Relaxed structures: NbPd3

Hydrostatic pressure was applied to NbPd3. The atoms and the lattice relaxed at each pressure.

NbPd3 (I4/mmm), relaxed in AM05 (VASP):
{"group": "I4/mmm", "cell": {"a": 3.871, "c": 7.948}, "sites": [["Nb", "2a", 0, 0, 0], ["Pd", "2b", 0, 0, 0.5], ["Pd", "4d", 0, 0.5, 0.25]]}

NbPd3 (I4/mmm), relaxed in mBEEF (VASP):
{"group": "I4/mmm", "cell": {"a": 3.879, "c": 7.971}, "sites": [["Nb", "2a", 0, 0, 0], ["Pd", "2b", 0, 0, 0.5], ["Pd", "4d", 0, 0.5, 0.25]]}

NbPd3 (I4/mmm), relaxed in TPSS (VASP):
{"group": "I4/mmm", "cell": {"a": 3.905, "c": 8.017}, "sites": [["Nb", "2a", 0, 0, 0], ["Pd", "2b", 0, 0, 0.5], ["Pd", "4d", 0, 0.5, 0.25]]}

NbPd3 (I4/mmm), at 2 GPa, relaxed in r2SCAN (VASP):
{"group": "I4/mmm", "cell": {"a": 3.893, "c": 8.004}, "sites": [["Nb", "2a", 0, 0, 0], ["Pd", "2b", 0, 0, 0.5], ["Pd", "4d", 0, 0.5, 0.25]]}

NbPd3 (I4/mmm), at 2 GPa, relaxed in PBEsol (Quantum ESPRESSO):
{"group": "I4/mmm", "cell": {"a": 3.869, "c": 7.944}, "sites": [["Nb", "2a", 0, 0, 0], ["Pd", "2b", 0, 0, 0.5], ["Pd", "4d", 0, 0.5, 0.25]]}

NbPd3 (I4/mmm), at 2 GPa, relaxed in AM05 (VASP):
{"group": "I4/mmm", "cell": {"a": 3.86, "c": 7.925}, "sites": [["Nb", "2a", 0, 0, 0], ["Pd", "2b", 0, 0, 0.5], ["Pd", "4d", 0, 0.5, 0.25]]}

NbPd3 (I4/mmm), at 2 GPa, relaxed in mBEEF (VASP):
{"group": "I4/mmm", "cell": {"a": 3.868, "c": 7.947}, "sites": [["Nb", "2a", 0, 0, 0], ["Pd", "2b", 0, 0, 0.5], ["Pd", "4d", 0, 0.5, 0.25]]}

NbPd3 (I4/mmm), at 2 GPa, relaxed in TPSS (VASP):
{"group": "I4/mmm", "cell": {"a": 3.893, "c": 7.993}, "sites": [["Nb", "2a", 0, 0, 0], ["Pd", "2b", 0, 0, 0.5], ["Pd", "4d", 0, 0.5, 0.25]]}

NbPd3 (I4/mmm), at 4 GPa, relaxed in r2SCAN (VASP):
{"group": "I4/mmm", "cell": {"a": 3.882, "c": 7.981}, "sites": [["Nb", "2a", 0, 0, 0], ["Pd", "2b", 0, 0, 0.5], ["Pd", "4d", 0, 0.5, 0.25]]}

NbPd3 (I4/mmm), at 4 GPa, relaxed in PBEsol (Quantum ESPRESSO):
{"group": "I4/mmm", "cell": {"a": 3.859, "c": 7.923}, "sites": [["Nb", "2a", 0, 0, 0], ["Pd", "2b", 0, 0, 0.5], ["Pd", "4d", 0, 0.5, 0.25]]}

NbPd3 (I4/mmm), at 4 GPa, relaxed in AM05 (VASP):
{"group": "I4/mmm", "cell": {"a": 3.849, "c": 7.903}, "sites": [["Nb", "2a", 0, 0, 0], ["Pd", "2b", 0, 0, 0.5], ["Pd", "4d", 0, 0.5, 0.25]]}

NbPd3 (I4/mmm), at 4 GPa, relaxed in mBEEF (VASP):
{"group": "I4/mmm", "cell": {"a": 3.857, "c": 7.924}, "sites": [["Nb", "2a", 0, 0, 0], ["Pd", "2b", 0, 0, 0.5], ["Pd", "4d", 0, 0.5, 0.25]]}

NbPd3 (I4/mmm), at 4 GPa, relaxed in TPSS (VASP):
{"group": "I4/mmm", "cell": {"a": 3.882, "c": 7.97}, "sites": [["Nb", "2a", 0, 0, 0], ["Pd", "2b", 0, 0, 0.5], ["Pd", "4d", 0, 0.5, 0.25]]}

NbPd3 (I4/mmm), at 8 GPa, relaxed in r2SCAN (VASP):
{"group": "I4/mmm", "cell": {"a": 3.862, "c": 7.937}, "sites": [["Nb", "2a", 0, 0, 0], ["Pd", "2b", 0, 0, 0.5], ["Pd", "4d", 0, 0.5, 0.25]]}

NbPd3 (I4/mmm), at 8 GPa, relaxed in PBEsol (Quantum ESPRESSO):
{"group": "I4/mmm", "cell": {"a": 3.839, "c": 7.882}, "sites": [["Nb", "2a", 0, 0, 0], ["Pd", "2b", 0, 0, 0.5], ["Pd", "4d", 0, 0.5, 0.25]]}

NbPd3 (I4/mmm), at 8 GPa, relaxed in AM05 (VASP):
{"group": "I4/mmm", "cell": {"a": 3.83, "c": 7.862}, "sites": [["Nb", "2a", 0, 0, 0], ["Pd", "2b", 0, 0, 0.5], ["Pd", "4d", 0, 0.5, 0.25]]}

NbPd3 (I4/mmm), at 8 GPa, relaxed in mBEEF (VASP):
{"group": "I4/mmm", "cell": {"a": 3.836, "c": 7.88}, "sites": [["Nb", "2a", 0, 0, 0], ["Pd", "2b", 0, 0, 0.5], ["Pd", "4d", 0, 0.5, 0.25]]}

NbPd3 (I4/mmm), at 8 GPa, relaxed in TPSS (VASP):
{"group": "I4/mmm", "cell": {"a": 3.861, "c": 7.927}, "sites": [["Nb", "2a", 0, 0, 0], ["Pd", "2b", 0, 0, 0.5], ["Pd", "4d", 0, 0.5, 0.25]]}
